Relaxed structures: Pt4GeSi3

In Pt4GeSi3, every Pt atom was replaced by Ni, Ru or Ir. Each began in the structure of Pt4GeSi3, and the atoms and the lattice relaxed within its symmetry.

Pt4GeSi3 (Pm), relaxed in PBEsol (GPAW):
{"group": "Pm", "cell": {"a": 5.637, "b": 3.618, "c": 5.992, "beta": 90.13}, "sites": [["Ge", "1a", 0.6805, 0, 0.0867], ["Pt", "1a", 0.0015, 0, 0.7984], ["Pt", "1a", 0.4953, 0, 0.6914], ["Pt", "1b", 0.008, 0.5, 0.1936], ["Pt", "1b", 0.4956, 0.5, 0.3179], ["Si", "1a", 0.1805, 0, 0.4153], ["Si", "1b", 0.3191, 0.5, 0.9146], ["Si", "1b", 0.8195, 0.5, 0.582]]}

Pt4GeSi3 (Pm), relaxed in PBE (SIESTA):
{"group": "Pm", "cell": {"a": 5.737, "b": 3.644, "c": 6.076, "beta": 90.2}, "sites": [["Ge", "1a", 0.6809, 0, 0.0863], ["Pt", "1a", 0.0002, 0, 0.7947], ["Pt", "1a", 0.4925, 0, 0.6925], ["Pt", "1b", 0.0112, 0.5, 0.1946], ["Pt", "1b", 0.4956, 0.5, 0.3198], ["Si", "1a", 0.1807, 0, 0.4162], ["Si", "1b", 0.3194, 0.5, 0.9157], ["Si", "1b", 0.8195, 0.5, 0.5802]]}

Ni4GeSi3 (Pm), relaxed in PBEsol (GPAW):
{"group": "Pm", "cell": {"a": 5.204, "b": 3.345, "c": 5.6, "beta": 90.1}, "sites": [["Ge", "1a", 0.6823, 0, 0.0868], ["Ni", "1a", 0.012, 0, 0.807], ["Ni", "1a", 0.5065, 0, 0.6846], ["Ni", "1b", 0.0007, 0.5, 0.1905], ["Ni", "1b", 0.4845, 0.5, 0.3192], ["Si", "1a", 0.1798, 0, 0.4177], ["Si", "1b", 0.3161, 0.5, 0.9117], ["Si", "1b", 0.8182, 0.5, 0.5824]]}

Ni4GeSi3 (Pm), relaxed in PBE (SIESTA):
{"group": "Pm", "cell": {"a": 5.29, "b": 3.365, "c": 5.712, "beta": 90.13}, "sites": [["Ge", "1a", 0.6806, 0, 0.0845], ["Ni", "1a", 0.0123, 0, 0.8061], ["Ni", "1a", 0.5054, 0, 0.684], ["Ni", "1b", 0.0032, 0.5, 0.1912], ["Ni", "1b", 0.4835, 0.5, 0.3207], ["Si", "1a", 0.1776, 0, 0.4204], ["Si", "1b", 0.3178, 0.5, 0.9137], ["Si", "1b", 0.8198, 0.5, 0.5795]]}

Ru4GeSi3 (Pm), relaxed in PBE (SIESTA):
{"group": "Pm", "cell": {"a": 5.862, "b": 2.99, "c": 6.44, "beta": 90.31}, "sites": [["Ge", "1a", 0.6862, 0, 0.9487], ["Ru", "1a", 0.0145, 0, 0.2022], ["Ru", "1a", 0.5081, 0, 0.3087], ["Ru", "1b", 0.4853, 0.5, 0.6889], ["Ru", "1b", 0.9968, 0.5, 0.7986], ["Si", "1a", 0.1819, 0, 0.5515], ["Si", "1b", 0.311, 0.5, 0.0538], ["Si", "1b", 0.8162, 0.5, 0.4476]]}

Ir4GeSi3 (Pm), relaxed in PBEsol (GPAW):
{"group": "Pm", "cell": {"a": 5.549, "b": 3.303, "c": 6.279, "beta": 90.13}, "sites": [["Ge", "1a", 0.6842, 0, 0.9342], ["Ir", "1a", 0.0066, 0, 0.2103], ["Ir", "1a", 0.5022, 0, 0.2989], ["Ir", "1b", 0.0007, 0.5, 0.7924], ["Ir", "1b", 0.4927, 0.5, 0.696], ["Si", "1a", 0.1829, 0, 0.5662], ["Si", "1b", 0.3137, 0.5, 0.0669], ["Si", "1b", 0.817, 0.5, 0.4351]]}

Ir4GeSi3 (Pm), relaxed in PBE (SIESTA):
{"group": "Pm", "cell": {"a": 5.617, "b": 3.335, "c": 6.359, "beta": 90.14}, "sites": [["Ge", "1a", 0.6835, 0, 0.9341], ["Ir", "1a", 0.0046, 0, 0.2127], ["Ir", "1a", 0.4993, 0, 0.2987], ["Ir", "1b", 0.0043, 0.5, 0.792], ["Ir", "1b", 0.4945, 0.5, 0.6938], ["Si", "1a", 0.1821, 0, 0.5659], ["Si", "1b", 0.3139, 0.5, 0.067], ["Si", "1b", 0.8178, 0.5, 0.4357]]}

Ir4GeSi3 (Pm), held on the lattice of Pt4GeSi3, relaxed in PBEsol (GPAW):
{"group": "Pm", "cell": {"a": 5.637, "b": 3.618, "c": 5.992, "beta": 90.13}, "sites": [["Ge", "1a", 0.6858, 0, 0.0853], ["Ir", "1a", 0.4948, 0, 0.7027], ["Ir", "1a", 0.9985, 0, 0.7869], ["Ir", "1b", 0.008, 0.5, 0.2066], ["Ir", "1b", 0.4965, 0.5, 0.3046], ["Si", "1a", 0.1812, 0, 0.4176], ["Si", "1b", 0.3162, 0.5, 0.9161], ["Si", "1b", 0.8191, 0.5, 0.5802]]}

Ir4GeSi3 (Pm), held on the lattice of Pt4GeSi3, relaxed in PBE (SIESTA):
{"group": "Pm", "cell": {"a": 5.736, "b": 3.644, "c": 6.078, "beta": 90.19}, "sites": [["Ge", "1a", 0.6866, 0, 0.0854], ["Ir", "1a", 0.4911, 0, 0.7036], ["Ir", "1a", 0.9955, 0, 0.7835], ["Ir", "1b", 0.0124, 0.5, 0.207], ["Ir", "1b", 0.4976, 0.5, 0.3071], ["Si", "1a", 0.1807, 0, 0.4185], ["Si", "1b", 0.3163, 0.5, 0.9165], ["Si", "1b", 0.8198, 0.5, 0.5783]]}
